Relaxed structures from a DFT study of interstitial F in Sc2O3 (Ia-3)

They can include metastable forms and reference structures, such as a clean host or a free molecule. Learned potentials proposed many of the starting structures, and made any amorphous part.

A periodic cell (FO48Sc32, charge +3), relaxed in DD-RSH-CAM:
81
Lattice="0 0 -9.8336 0 9.8336 0 9.8336 0 0" pbc="T T T"
Sc 4.919 0.003 -9.792
Sc 7.306 2.198 -9.763
Sc 0.02 4.933 -9.786
Sc 2.508 7.698 -9.812
Sc 0.122 9.778 -9.767
O 3.535 1.302 -8.908
O 6.319 3.653 -8.889
O 1.395 6.221 -8.881
O 8.496 8.55 -8.89
O 8.89 1.386 -8.664
O 0.972 3.533 -8.555
O 3.643 3.987 -8.461
O 5.882 6.312 -8.545
O 3.992 8.464 -8.542
O 6.213 0.981 -8.438
O 8.556 5.87 -8.44
O 1.321 8.895 -8.424
Sc 4.923 2.499 -7.727
Sc 0.016 7.351 -7.718
Sc 2.848 0.006 -7.399
Sc 7.72 0.01 -7.411
Sc 2.139 4.936 -7.381
Sc 7.042 4.934 -7.375
Sc 0.013 2.506 -7.064
Sc 4.917 7.373 -7.052
O 1.333 0.971 -6.313
O 8.557 3.978 -6.307
O 3.642 5.879 -6.299
O 6.221 8.885 -6.329
O 4.003 1.405 -6.247
O 5.883 3.548 -6.217
O 0.967 6.325 -6.207
O 8.899 8.463 -6.161
O 8.502 1.286 -5.898
O 1.4 3.639 -5.885
O 6.324 6.219 -5.872
O 3.529 8.562 -5.876
Sc 0.106 9.824 -5.117
Sc 4.905 0.013 -4.968
Sc 2.594 2.197 -5.021
Sc 0.021 4.947 -4.951
Sc 7.318 7.677 -4.984
Sc 7.391 2.812 -4.933
Sc 4.946 4.936 -4.928
Sc 2.491 7.043 -4.936
O 6.249 1.307 -4.004
O 3.578 3.65 -3.996
O 1.341 8.615 -3.951
O 8.492 6.308 -3.94
F 1.052 1.559 -3.709
O 5.85 8.448 -3.659
O 3.6 0.975 -3.571
O 8.951 3.562 -3.633
O 6.255 3.984 -3.553
O 4 6.316 -3.629
O 1.346 5.859 -3.547
O 8.518 8.833 -3.205
O 8.805 0.358 -3.042
Sc 4.924 2.51 -2.832
Sc 0.139 7.262 -2.722
Sc 2.869 4.941 -2.47
Sc 7.74 4.942 -2.473
Sc 6.734 9.831 -2.466
Sc 2.206 9.8 -2.42
Sc 0.095 2.659 -2.091
Sc 4.931 7.341 -2.101
O 8.681 0.709 -1.689
O 1.332 4.038 -1.379
O 6.244 5.864 -1.384
O 3.662 8.903 -1.389
O 5.9 1.415 -1.28
O 3.998 3.552 -1.307
O 8.927 6.26 -1.272
O 1.018 8.431 -1.26
O 1.38 1.322 -1.043
O 8.498 3.543 -0.969
O 3.563 6.222 -0.949
O 6.275 8.546 -0.93
Sc 2.5 2.826 -0.005
Sc 4.93 4.945 0
Sc 7.393 7.034 0.001

A periodic cell (FO48Sc32, charge +1), relaxed in DD-RSH-CAM:
81
Lattice="0 0 -9.8336 0 9.8336 0 9.8336 0 0" pbc="T T T"
Sc 2.394 2.763 -9.82
Sc 4.872 4.862 -9.811
Sc 7.335 6.976 -9.812
Sc 2.388 7.715 -9.819
Sc 4.851 9.821 -9.807
O 3.474 1.274 -8.882
O 6.246 3.579 -8.893
O 1.335 6.176 -8.895
O 8.401 8.505 -8.892
O 8.834 1.355 -8.548
O 0.897 3.512 -8.544
O 8.495 5.826 -8.455
O 5.801 6.263 -8.524
O 3.925 8.419 -8.513
O 1.242 8.87 -8.465
O 6.155 0.912 -8.426
O 3.568 3.95 -8.435
Sc 9.797 7.353 -7.767
Sc 4.863 2.437 -7.748
Sc 2.064 4.89 -7.381
Sc 6.997 4.869 -7.398
Sc 2.732 9.818 -7.39
Sc 7.689 9.818 -7.379
Sc 9.786 2.435 -7.039
Sc 4.878 7.355 -7.004
O 1.249 0.945 -6.302
O 8.505 3.946 -6.295
O 8.908 8.445 -6.259
O 3.89 1.415 -6.234
O 5.821 3.484 -6.215
O 3.583 5.853 -6.24
O 0.899 6.292 -6.222
O 6.191 8.847 -6.211
O 8.411 1.274 -5.874
O 1.345 3.612 -5.871
O 6.291 6.142 -5.898
O 3.477 8.548 -5.879
Sc 4.837 0.104 -5.023
Sc 4.93 4.819 -4.985
Sc 2.339 7.048 -4.99
Sc 7.494 7.606 -5.043
Sc 9.796 0.006 -4.915
Sc 2.39 2.116 -4.908
Sc 7.364 2.776 -4.907
Sc 9.813 4.867 -4.909
O 6.277 1.263 -3.981
O 3.501 3.657 -3.965
O 8.483 6.164 -3.989
O 1.349 8.533 -3.977
O 3.563 0.981 -3.551
O 0.895 1.374 -3.618
O 8.853 3.508 -3.615
O 1.324 5.862 -3.553
F 3.953 6.298 -3.607
O 8.514 8.886 -3.584
O 6.17 3.96 -3.547
O 6.2 7.731 -3.438
O 5.2 8.731 -3.37
Sc 4.881 2.43 -2.797
Sc 9.803 7.366 -2.813
Sc 7.68 4.902 -2.453
Sc 2.074 9.824 -2.451
Sc 6.968 9.767 -2.457
Sc 2.712 4.824 -2.411
Sc 9.761 2.412 -2.103
Sc 4.872 7.348 -1.9
O 8.461 0.89 -1.398
O 1.232 3.936 -1.389
O 5.815 1.342 -1.296
O 3.905 3.482 -1.281
O 6.165 5.782 -1.314
O 8.845 6.27 -1.306
O 0.881 8.433 -1.302
O 3.522 8.884 -1.291
O 3.46 6.161 -0.968
O 1.313 1.269 -0.941
O 8.397 3.587 -0.946
O 6.23 8.505 -0.864
Sc 7.321 2.069 -0.008
Sc 9.776 4.883 -0.001
Sc 9.769 9.803 -0.012

A periodic cell (FO48Sc32, net moment 1 μB), relaxed in DD-RSH-CAM:
81
Lattice="0 0 -9.8336 0 9.8336 0 9.8336 0 0" pbc="T T T"
Sc 7.328 2.098 -9.826
Sc 2.402 2.783 -9.81
Sc 4.867 4.892 -9.799
Sc 7.332 6.993 -9.8
Sc 4.86 9.828 -9.829
O 3.489 1.289 -8.879
O 6.243 3.591 -8.868
O 1.354 6.2 -8.905
O 8.401 8.531 -8.882
O 8.843 1.369 -8.536
O 0.897 3.531 -8.535
O 8.504 5.849 -8.459
O 5.785 6.292 -8.538
O 3.921 8.445 -8.546
O 1.248 8.886 -8.457
O 6.159 0.925 -8.438
O 3.574 3.955 -8.412
Sc 4.876 2.447 -7.703
Sc 9.778 7.384 -7.739
Sc 2.749 0.004 -7.376
Sc 2.078 4.907 -7.372
Sc 6.997 4.895 -7.397
Sc 7.67 9.808 -7.353
Sc 9.786 2.444 -7.029
Sc 4.874 7.375 -7.036
O 1.242 0.943 -6.288
O 8.505 3.949 -6.304
O 6.153 8.877 -6.275
O 3.912 1.403 -6.203
O 5.826 3.55 -6.175
O 3.591 5.881 -6.222
O 0.887 6.292 -6.245
O 8.849 8.439 -6.207
O 6.306 6.208 -6.009
O 8.398 1.28 -5.857
O 1.358 3.618 -5.872
O 3.454 8.554 -5.874
Sc 2.295 7.072 -5.011
Sc 4.856 0.019 -4.924
Sc 2.409 2.131 -4.908
Sc 7.345 2.787 -4.906
Sc 9.804 4.888 -4.914
Sc 4.999 4.96 -4.905
Sc 7.286 7.642 -4.857
Sc 9.756 9.829 -4.913
O 6.247 1.293 -3.973
O 8.537 6.207 -4.03
O 1.309 8.552 -3.983
O 3.514 3.716 -3.946
O 0.887 1.39 -3.619
O 8.846 3.537 -3.619
O 1.266 5.849 -3.552
F 3.662 6.481 -3.589
O 5.72 8.533 -3.61
O 3.559 0.985 -3.531
O 6.189 3.902 -3.502
O 6.002 6.299 -3.54
O 8.455 8.863 -3.525
Sc 4.864 2.464 -2.795
Sc 9.795 7.368 -2.818
Sc 2.064 0.004 -2.452
Sc 6.963 0.009 -2.465
Sc 7.665 4.974 -2.485
Sc 2.692 4.866 -2.411
Sc 9.761 2.45 -2.103
Sc 4.984 7.336 -2.049
O 8.484 0.935 -1.383
O 1.234 3.959 -1.379
O 3.581 8.898 -1.374
O 5.807 1.372 -1.285
O 3.892 3.506 -1.268
O 8.847 6.301 -1.308
O 0.905 8.45 -1.298
O 6.211 5.756 -1.205
O 3.509 6.192 -1
O 1.327 1.289 -0.933
O 8.405 3.615 -0.935
O 6.263 8.507 -0.943
Sc 9.777 4.906 -0.001
Sc 2.422 7.723 -0.019
Sc 9.78 9.822 -0.001

A periodic cell (FO48Sc32, charge -1), relaxed in DD-RSH-CAM:
81
Lattice="0 0 -9.8336 0 9.8336 0 9.8336 0 0" pbc="T T T"
Sc 2.401 2.762 -9.771
Sc 0.094 0.093 -9.746
O 3.7 1.317 -8.988
O 6.291 3.627 -8.903
O 1.38 6.221 -8.915
O 8.471 8.566 -8.892
O 6.222 0.924 -8.459
F 1.389 1.388 -8.451
O 8.781 1.415 -8.535
O 0.852 3.699 -8.522
O 8.516 5.881 -8.464
O 5.842 6.305 -8.548
O 3.969 8.471 -8.549
O 3.592 3.961 -8.45
O 1.304 8.78 -8.424
Sc 4.933 2.445 -7.758
Sc 9.823 7.372 -7.731
Sc 7.718 0.002 -7.384
Sc 2.763 0.068 -7.438
Sc 2.083 4.933 -7.394
Sc 7.024 4.917 -7.383
Sc 0.068 2.4 -7.077
Sc 4.896 7.39 -7.032
O 8.542 3.971 -6.316
O 3.619 5.865 -6.304
O 6.201 8.888 -6.307
O 3.961 1.389 -6.248
O 5.865 3.534 -6.221
O 0.937 6.29 -6.212
O 8.875 8.437 -6.205
O 1.318 0.851 -6.14
O 8.472 1.291 -5.871
O 1.39 3.591 -5.879
O 6.292 6.21 -5.866
O 3.524 8.541 -5.868
Sc 2.446 2.082 -4.907
Sc 7.39 2.807 -4.944
Sc 4.909 4.908 -4.931
Sc 9.831 4.898 -4.934
Sc 2.457 7.023 -4.922
Sc 7.37 7.72 -4.923
Sc 4.906 9.83 -4.941
Sc 9.826 9.826 -4.895
O 6.306 1.291 -3.997
O 3.535 3.618 -3.975
O 8.452 6.204 -3.987
O 1.376 8.516 -3.958
O 0.925 1.38 -3.618
O 8.889 3.532 -3.639
O 3.974 6.292 -3.629
O 5.853 8.451 -3.635
O 3.628 0.936 -3.549
O 6.211 3.973 -3.547
O 1.292 5.842 -3.534
O 8.531 8.868 -3.518
Sc 4.917 2.456 -2.816
Sc 0.003 7.376 -2.799
Sc 7.04 0.002 -2.463
Sc 7.721 4.916 -2.47
Sc 2.109 9.823 -2.466
Sc 2.808 4.895 -2.449
Sc 0.003 2.455 -2.122
Sc 4.917 7.369 -2.119
O 8.566 0.947 -1.369
O 1.291 3.968 -1.369
O 6.205 5.853 -1.388
O 3.635 8.874 -1.401
O 5.882 1.375 -1.323
O 3.973 3.524 -1.298
O 8.869 6.321 -1.309
O 0.948 8.47 -1.273
O 1.416 1.304 -1.059
O 8.438 3.634 -0.965
O 3.533 6.2 -0.951
O 6.322 8.531 -0.971
Sc 7.373 2.108 -0.017
Sc 4.899 4.905 -0.009
Sc 9.827 4.944 -0.013
Sc 7.377 7.04 -0.004
Sc 2.456 7.717 -0.004
Sc 4.945 9.826 -0.013

A periodic cell (FO48Sc32, net moment 1 μB), relaxed in DD-RSH-CAM:
81
Lattice="0 0 -9.8336 0 9.8336 0 9.8336 0 0" pbc="T T T"
Sc 0.084 0.031 -9.799
Sc 2.39 2.75 -9.771
Sc 7.378 7.039 -9.83
Sc 2.464 7.705 -9.825
O 3.72 1.302 -8.942
O 6.269 3.644 -8.917
O 1.39 6.209 -8.909
O 8.485 8.572 -8.866
O 3.987 8.472 -8.555
F 1.238 1.355 -8.485
O 8.599 1.48 -8.531
O 0.839 3.686 -8.505
O 8.523 5.882 -8.459
O 5.846 6.306 -8.544
O 6.366 0.976 -8.418
O 3.583 3.951 -8.438
O 1.313 8.767 -8.43
Sc 4.92 2.504 -7.728
Sc 0.01 7.354 -7.723
Sc 2.761 0.062 -7.43
Sc 2.084 4.932 -7.383
Sc 7.032 4.921 -7.381
Sc 7.744 9.741 -7.282
Sc 0.067 2.438 -7.017
Sc 4.895 7.378 -7.031
O 8.546 3.969 -6.302
O 3.624 5.861 -6.302
O 6.21 8.879 -6.302
O 3.972 1.395 -6.241
O 5.868 3.546 -6.216
O 0.945 6.284 -6.204
O 8.889 8.408 -6.175
O 1.325 0.864 -6.146
O 8.489 1.269 -5.863
O 1.384 3.588 -5.869
O 6.297 6.21 -5.862
O 3.526 8.544 -5.874
Sc 2.46 2.083 -4.904
Sc 7.389 2.801 -4.937
Sc 0.001 4.905 -4.919
Sc 4.913 4.915 -4.921
Sc 2.463 7.021 -4.918
Sc 7.369 7.697 -4.892
Sc 0.019 9.82 -4.876
Sc 4.904 9.832 -4.936
O 6.308 1.286 -3.993
O 3.535 3.621 -3.973
O 8.458 6.203 -3.976
O 1.387 8.513 -3.947
O 0.938 1.378 -3.618
O 8.891 3.53 -3.64
O 3.976 6.291 -3.625
O 5.857 8.448 -3.63
O 3.634 0.933 -3.549
O 6.215 3.969 -3.541
O 1.293 5.841 -3.526
O 8.539 8.866 -3.507
Sc 4.905 2.465 -2.827
Sc 0.009 7.37 -2.793
Sc 7.722 4.931 -2.478
Sc 2.122 9.825 -2.474
Sc 7.044 9.828 -2.472
Sc 2.805 4.892 -2.446
Sc 0.021 2.459 -2.134
Sc 4.921 7.356 -2.122
O 8.566 0.967 -1.373
O 1.295 3.958 -1.355
O 6.205 5.856 -1.385
O 3.644 8.881 -1.39
O 5.859 1.375 -1.326
O 3.967 3.517 -1.288
O 8.872 6.327 -1.3
O 0.948 8.474 -1.263
O 1.424 1.29 -1.063
O 8.442 3.653 -0.985
O 3.531 6.203 -0.955
O 6.321 8.537 -0.961
Sc 7.321 2.2 -0.144
Sc 4.923 9.796 -0.054
Sc 0 4.947 -0.007
Sc 4.886 4.919 -0.009

A periodic cell (FO48Sc32, charge +2, net moment 1 μB), relaxed in DD-RSH-CAM:
81
Lattice="0 0 -9.8336 0 9.8336 0 9.8336 0 0" pbc="T T T"
Sc 4.9 4.959 -9.81
Sc 7.354 7.039 -9.815
Sc 2.505 7.708 -9.813
Sc 4.935 9.799 -9.821
O 3.584 1.285 -8.884
O 6.242 3.662 -8.902
O 1.393 6.176 -8.865
O 8.453 8.582 -8.861
O 6.325 0.984 -8.497
O 8.667 2.26 -8.512
F 0.953 3.534 -8.479
O 3.566 3.952 -8.456
O 8.555 5.867 -8.452
O 5.87 6.314 -8.517
O 3.993 8.447 -8.519
O 1.303 8.873 -8.471
O 9.493 1.283 -8.422
Sc 4.933 2.466 -7.71
Sc 0.018 7.38 -7.698
Sc 7.036 4.93 -7.355
Sc 2.819 9.831 -7.363
Sc 2.182 5.001 -7.315
Sc 7.67 9.752 -7.301
Sc 4.928 7.377 -7.004
Sc 0.049 2.515 -6.753
O 3.652 5.873 -6.288
O 6.217 8.889 -6.291
O 1.338 0.951 -6.226
O 4.003 1.381 -6.209
O 5.881 3.547 -6.209
O 8.562 4.031 -6.223
O 0.978 6.332 -6.182
O 8.886 8.446 -6.182
O 8.467 1.304 -5.886
O 3.551 8.546 -5.851
O 1.431 3.664 -5.848
O 6.317 6.22 -5.844
Sc 4.922 0.004 -4.906
Sc 2.503 2.098 -4.889
Sc 7.374 2.832 -4.892
Sc 4.941 4.931 -4.898
Sc 0.013 4.962 -4.868
Sc 2.489 7.048 -4.887
Sc 7.381 7.717 -4.881
Sc 0.027 9.823 -4.88
O 6.318 1.299 -3.981
O 3.546 3.633 -3.967
O 8.469 6.23 -3.956
O 1.4 8.546 -3.968
O 0.951 1.391 -3.595
O 8.913 3.542 -3.602
O 3.988 6.3 -3.608
O 5.875 8.454 -3.615
O 3.632 0.942 -3.541
O 6.225 3.979 -3.525
O 1.311 5.868 -3.5
O 8.561 8.909 -3.5
Sc 4.911 2.465 -2.856
Sc 0.021 7.377 -2.826
Sc 7.717 4.946 -2.47
Sc 2.151 9.831 -2.467
Sc 7.023 9.819 -2.463
Sc 2.821 4.927 -2.448
Sc 0.007 2.461 -2.08
Sc 4.93 7.376 -2.103
O 5.78 1.357 -1.351
O 6.216 5.868 -1.36
O 3.643 8.884 -1.363
O 8.509 0.975 -1.282
O 3.999 3.526 -1.296
O 1.308 3.956 -1.3
O 8.899 6.343 -1.285
O 1.001 8.389 -1.32
O 8.435 3.677 -0.968
O 1.394 1.258 -0.937
O 3.537 6.209 -0.939
O 6.318 8.543 -0.937
Sc 7.156 2.233 -0.198
Sc 2.572 2.762 -0.07
Sc 9.803 5.021 -0.067
Sc 0.039 9.664 -0.147
